Relaxed structures: Na3Ba3AsSb2

The outermost plane of Ba on both faces of a (10-10) film of Na3Ba3AsSb2 was replaced by Ca or Sr. The film has 9 atoms in its cell. They relaxed, at the in-plane lattice that an earlier step gave it.

A (10-10) film of Na3Ba3AsSb2, about 7 Å thick (on the ordered crystal's own axes), relaxed in PBEsol (VASP):
9
Lattice="8.3168 0 0 0 4.9323 0 0 0 18.7836" pbc="T T F"
Ba 2.197 2.466 6.533
Sb 0.115 0 7.053
Na 5.317 0 7.732
Na 2.247 0 9.392
As 4.091 2.466 9.392
Ba 7.513 2.466 9.392
Na 5.317 0 11.051
Sb 0.115 0 11.73
Ba 2.197 2.466 12.25

A (10-10) film of Na3Ba3AsSb2, about 7 Å thick (on the ordered crystal's own axes), relaxed in r2SCAN (VASP):
9
Lattice="8.3168 0 0 0 4.9323 0 0 0 18.7836" pbc="T T F"
Ba 2.207 2.466 6.452
Sb 0.1 0 7.001
Na 5.316 0 7.755
Na 2.238 0 9.392
As 4.094 2.466 9.392
Ba 7.532 2.466 9.392
Na 5.316 0 11.029
Sb 0.1 0 11.783
Ba 2.207 2.466 12.332

A (10-10) film of Na3Ba3AsSb2, about 7 Å thick (on the ordered crystal's own axes), with Ca for the outermost Ba, relaxed in PBEsol (VASP):
9
Lattice="8.3168 0 0 0 4.9323 0 0 0 18.7248" pbc="T T F"
Ca 2.032 2.466 6.927
Sb 0.253 0 7.042
Na 5.326 0 7.608
Na 2.319 0 9.362
As 4.069 2.466 9.362
Ba 7.499 2.466 9.362
Na 5.326 0 11.117
Sb 0.253 0 11.683
Ca 2.032 2.466 11.798

A (10-10) film of Na3Ba3AsSb2, about 7 Å thick (on the ordered crystal's own axes), with Ca for the outermost Ba, relaxed in r2SCAN (VASP):
9
Lattice="8.3168 0 0 0 4.9323 0 0 0 18.7248" pbc="T T F"
Ca 2.042 2.466 6.874
Sb 0.253 0 7.003
Na 5.314 0 7.612
Na 2.319 0 9.362
As 4.069 2.466 9.362
Ba 7.504 2.466 9.362
Na 5.314 0 11.113
Sb 0.253 0 11.721
Ca 2.042 2.466 11.851

A (10-10) film of Na3Ba3AsSb2, about 7 Å thick (on the ordered crystal's own axes), with Sr for the outermost Ba, relaxed in PBEsol (VASP):
9
Lattice="8.3168 0 0 0 4.9323 0 0 0 18.7248" pbc="T T F"
Sr 2.117 2.466 6.707
Sb 0.168 0 7.024
Na 5.329 0 7.668
Na 2.27 0 9.362
As 4.092 2.466 9.362
Ba 7.518 2.466 9.362
Na 5.329 0 11.056
Sb 0.168 0 11.701
Sr 2.117 2.466 12.018

A (10-10) film of Na3Ba3AsSb2, about 7 Å thick (on the ordered crystal's own axes), with Sr for the outermost Ba, relaxed in r2SCAN (VASP):
9
Lattice="8.3168 0 0 0 4.9323 0 0 0 18.7248" pbc="T T F"
Sr 2.125 2.466 6.647
Sb 0.162 0 6.982
Na 5.327 0 7.679
Na 2.265 0 9.362
As 4.091 2.466 9.362
Ba 7.525 2.466 9.362
Na 5.327 0 11.045
Sb 0.162 0 11.743
Sr 2.125 2.466 12.078
